Computed properties of CrFeSb2 (P-3m1)

The starting structure is that of MnSb (P6_3/mmc), with Mn replaced by equal parts of Cr and Fe in one ordered arrangement.

Structure relaxed by PBEsol in the program VASP. Relaxed separately: the machine-learned potential PET-OMat-S.

Computing times, on virtual CPUs of a shared server
Method | k-points | One run
PBEsol (VASP) | 12×12×8 | 2.3 min on 4 CPUs
PET-OMat-S | n/a | under 1 s on 1 CPU
One run is the wall time to compute the 4-atom cell from scratch, at fixed geometry with those k-points, plus any analysis of its bands, orbitals and charges, which differs between methods.

The density of states is a broadened average over interpolated bands, and can be 20% or more from the value at the Fermi level itself. The Fermi velocity is from interpolated bands, which at times puts it 10 to 20% too low. The spins were started parallel, and another order may lie lower.

{"space_group": "P-3m1 (No. 164)", "abc_angstrom": [3.938, 3.938, 5.287], "angles": [90, 90, 120], "sites": [["Cr", "1b", 0, 0, 0.5], ["Fe", "1a", 0, 0, 0], ["Sb", "2d", 0.3333, 0.6667, 0.2273]]}

Property | PBEsol | PET-OMat-S
Formation energy (eV/atom) | 0.049 | 0.060
Spin moment per atom (μB) | 0.64 | n/a
Volume per atom (Å³) | 17.75 | 18.84
Bulk modulus (GPa) | n/a | 81
Density of states at E_F (states/eV per atom) | 0.79 | n/a
Mean Fermi velocity (10⁵ m/s) | 3.1 | n/a

It has no band gap in PBEsol, and the states at the Fermi level are mainly Fe d and Cr d.

At 0 K, PET-OMat-S finds no imaginary vibration in a supercell of 32 atoms. In PBEsol it is unstable against its elements.